Relaxed structures: Sc5InN6

In Sc5InN6, every Sc atom was replaced by Al or Ga. Each began in the structure of Sc5InN6, and the atoms and the lattice relaxed within its symmetry.

Al5InN6 (P2/m), relaxed in PBE (VASP):
{"group": "P2/m", "cell": {"a": 5.149, "b": 2.959, "c": 7.28, "beta": 90.04}, "sites": [["Al", "1e", 0.5, 0.5, 0], ["Al", "2m", 0.3361, 0, 0.3378], ["Al", "2n", 0.1692, 0.5, 0.6593], ["In", "1a", 0, 0, 0], ["N", "1c", 0, 0, 0.5], ["N", "1h", 0.5, 0.5, 0.5], ["N", "2m", 0.3484, 0, 0.8246], ["N", "2n", 0.1831, 0.5, 0.1871]]}

Ga5InN6 (P2/m), unstable to distortion according to a learned potential, relaxed in PBE (VASP):
{"group": "P2/m", "cell": {"a": 5.485, "b": 3.052, "c": 7.576, "beta": 91.47}, "sites": [["Ga", "1e", 0.5, 0.5, 0], ["Ga", "2m", 0.3387, 0, 0.3279], ["Ga", "2n", 0.1899, 0.5, 0.6515], ["In", "1a", 0, 0, 0], ["N", "1c", 0, 0, 0.5], ["N", "1h", 0.5, 0.5, 0.5], ["N", "2m", 0.3166, 0, 0.8164], ["N", "2n", 0.2202, 0.5, 0.165]]}

Ga5InN6 (P2/m), held on the lattice of Sc5InN6, relaxed in PBE (VASP):
{"group": "P2/m", "cell": {"a": 5.575, "b": 3.223, "c": 7.873, "beta": 90.29}, "sites": [["Ga", "1e", 0.5, 0.5, 0], ["Ga", "2m", 0.3405, 0, 0.3228], ["Ga", "2n", 0.1975, 0.5, 0.6464], ["In", "1a", 0, 0, 0], ["N", "1c", 0, 0, 0.5], ["N", "1h", 0.5, 0.5, 0.5], ["N", "2m", 0.3051, 0, 0.8071], ["N", "2n", 0.2317, 0.5, 0.1593]]}
